Crystal record: Ti2TaSn (P4/mmm)

The starting structure is a calculated one from the Alexandria database (agm001115354).

Method
VASP relaxed the cell in r2SCAN, with PBE PAW potentials (Ti_sv, Sn_d, Ta_pv), a 450 eV cutoff, Gaussian smearing of 0.1 eV. That geometry also served for the hybrid HSE06 (VASP). A copy was also relaxed with PBEsol (GPAW) and the machine-learned potential PET-OMat-S.

Computing times, on virtual CPUs of a shared Intel Xeon server
Method | k-points | One run
r2SCAN (VASP) | 12×12×6 | not given
r2SCAN (GPAW) | 12×12×6 | 1.9 min on 8 CPUs
PBEsol (GPAW) | 12×12×6 | 1.9 min on 2 CPUs
r2SCAN+rVV10 (VASP) | 12×12×6 | not given
mBEEF (VASP) | 12×12×6 | not given
HSE06 (VASP) | 12×12×6 | not given
PET-OMat-S | n/a | under 1 s on 1 CPU
PBEsol+DMFT (w2dynamics) | 10×10×6 | not given
One run is the wall time to compute the 4-atom cell from scratch, at fixed geometry with those k-points, plus any analysis of its bands, orbitals and charges, which differs between methods. HSE06 (VASP) takes its exact exchange from every second k-point along each axis. DMFT's k-points and times are for primitive cells, which can have fewer atoms, and one run covers its bands and all the iterations of its loop.

The Fermi velocity is from interpolated bands, which at times puts it 10 to 20% too low. HSE06 tends to make a metal's bands too wide and its moments too large, so a GGA is often nearer to measurement. The density of states is a broadened average over interpolated bands, and can be 20% or more from the value at the Fermi level itself.

Structure
Tetragonal, P4/mmm (No. 123), with a = 3.423 Å, c = 6.188 Å
Ti 2g (0, 0, 0.236)
Sn 1d (1/2, 1/2, 1/2)
Ta 1c (1/2, 1/2, 0)

Properties
Property | r2SCAN | HSE06 | PBEsol | PET-OMat-S
Formation energy (eV/atom) | −0.278 | n/a | −0.309 | −0.260
Volume per atom (Å³) | 18.12 | n/a | 17.61 | 18.31
Bulk modulus (GPa) | n/a | n/a | n/a | 127
Density of states at E_F (states/eV per atom) | 0.64 | 0.43 | 0.71 | n/a
Highest phonon at Γ (cm⁻¹) | n/a | n/a | 251 | 242
Mean Fermi velocity (10⁵ m/s) | 3.9 | 5.4 | 3.5 | n/a

It has no band gap in r2SCAN, and the states at the Fermi level are mainly Ti d and Ta d. It has none in HSE06 either. Dynamical mean-field theory (PBEsol+DMFT in w2dynamics; U = 3.7 eV and J = 0.57 eV on Ti d) describes the paramagnet at 600 K. Such results depend on U and J. The paramagnet is a Fermi liquid. It has a mass enhancement of 1.1 and no large unscreened d moment.

Stability
At 0 K, PBEsol finds no imaginary vibration at the zone centre.